Crystal record: HfMoNb (I4mm)

HfMoNb was derived from HfTaNb (P4/nmm) by replacing Ta by Mo, then relaxing it anew from a structure of space group I4mm.

r2SCAN: meta-GGA DFT (VASP), gave the structure
HSE06: hybrid DFT (VASP), at the r2SCAN geometry
PBEsol: plane-wave DFT (GPAW), relaxed for itself
RPA@r2SCAN: random-phase approximation (VASP), at the r2SCAN geometry

Computing times, on virtual CPUs of a shared Intel Xeon server
Method | k-points | One run
r2SCAN (VASP) | 11×11×11 | not given
PBEsol (GPAW) | 11×11×11 | 98 s on 2 CPUs
HSE06 (VASP) | 10×10×10 | not given
RPA@r2SCAN (VASP) | n/a | not given
PBEsol+DMFT (w2dynamics) | 14×14×14 | not given
One run is the wall time to compute the 3-atom cell from scratch, at fixed geometry with those k-points, plus any analysis of its bands, orbitals and charges, which differs between methods. HSE06 (VASP) takes its exact exchange from every second k-point along each axis. The RPA's time for a cell covers about twenty starts of its program, on the primitive cell and several k-meshes, which count as one run. DMFT's k-points and times are for primitive cells, which can have fewer atoms, and one run covers its bands and all the iterations of its loop.

The RPA's numerical error is about 5 meV per atom in a crystal with a clear gap and 15 in one without, or at times three times that, so it doesn't resolve smaller differences. The Fermi velocity is from interpolated bands, which at times puts it 10 to 20% too low. HSE06 tends to make a metal's bands too wide and its moments too large, so a GGA is often nearer to measurement. The density of states is a broadened average over interpolated bands, and can be 20% or more from the value at the Fermi level itself.

The crystal is tetragonal (I4mm). Its primitive cell in POSCAR format:
HfMoNb
1.0
0 -3.2899 0
-3.2899 0 0
1.6449 -1.6449 -5.0714
Nb Hf Mo
1 1 1
Direct
0.6824 0.3176 0.6352
0.9915 0.0085 0.0169
0.3219 0.6781 0.3563

Property | Method and value
Formation energy (eV/atom) | r2SCAN gives −0.058, PBEsol gives −0.055, RPA@r2SCAN gives −0.029
Volume per atom (Å³) | r2SCAN gives 18.30, PBEsol gives 17.82
Density of states at E_F (states/eV per atom) | r2SCAN gives 1.26, HSE06 gives 0.93, PBEsol gives 1.29
Highest phonon at Γ (cm⁻¹) | PBEsol gives 240
Mean Fermi velocity (10⁵ m/s) | r2SCAN gives 3.4, HSE06 gives 4.7, PBEsol gives 3.3

It has no band gap in r2SCAN, and the states at the Fermi level are mainly Mo d, Nb d and Hf d. It has none in HSE06 either. Dynamical mean-field theory (PBEsol+DMFT in w2dynamics; U = 3.2 eV and J = 0.53 eV on Mo d; U = 3 eV and J = 0.48 eV on Nb d) describes the paramagnet at 600 K. Such results depend on U and J. The paramagnet is a Fermi liquid. It has a mass enhancement of 1.1 and no large unscreened d moment.

At 0 K, r2SCAN finds it unstable against strain. In RPA@r2SCAN (VASP), at the r2SCAN geometry, another structure, of space group P4/nmm, lies 3 meV/atom higher. Between two structures, the frozen 4f shell of Hf can add up to 5 meV per atom for each 1% by which their volumes differ.